Trigonal LaCo2Ge from first principles

The starting structure is that of LaNi2Si (R-3m), with Ni replaced by Co and Si replaced by Ge.

Method
We optimised the atoms and lattice with plane-wave LDA, keeping the symmetry. For comparison we relaxed it with the machine-learned potential SevenNet-0 and r2SCAN.

Computing times, on virtual CPUs of a shared Intel Xeon (Granite Rapids) server
Method | k-points | One run
LDA | 11×11×11 | 47 s on 1 CPU
r2SCAN | 11×11×11 | 1.8 min on 1 CPU
SevenNet-0 | n/a | under 1 s on 1 CPU
One run is the wall time to compute the 4-atom cell from scratch, at fixed geometry with those k-points, plus any analysis of its bands, orbitals and charges, which differs between methods.

The density of states is a broadened average over interpolated bands, and can be 20% or more from the value at the Fermi level itself. The orbitals' densities at the program's own Fermi level add up to more than the LDA density of states. Two such values in three are over 10% too low, and some by half. The properties listed below are for a state with no moment on Co. The Fermi velocity is from interpolated bands, which at times puts it 10 to 20% too low.

Structure
The crystal is trigonal (R-3m). Its primitive cell in JSON:
{"lattice_angstrom": [[-4.0415, 0.0, 0.0], [-2.0208, 3.5001, 0.0], [0.0, 2.3334, -4.7638]], "species": ["Co", "Co", "Ge", "La"], "fractional": [[0.8098, 0.3804, 0.4294], [0.1902, 0.6196, 0.5706], [0.5, 0.0, 0.5], [0.0, 0.0, 0.0]]}

Stability
At 0 K, LDA finds no imaginary vibration at the zone centre.

Properties
Property | LDA | SevenNet-0 | r2SCAN
Formation energy (eV/atom) | −0.432 | −0.409 | −0.251
Volume per atom (Å³) | 16.85 | 18.25 | 17.84
Bulk modulus (GPa) | 113 | 91 | n/a
Density of states at E_F (states/eV per atom) | 0.74 | n/a | 0.75
Shear modulus (GPa) | 42 | 33 | n/a
Debye temperature from elasticity (K) | 297 | 267 | n/a
Highest phonon at Γ (cm⁻¹) | 288 | 247 | n/a
Mean Fermi velocity (10⁵ m/s) | 2.9 | n/a | 2.8

It has no band gap in LDA, and the states at the Fermi level are mainly Co d.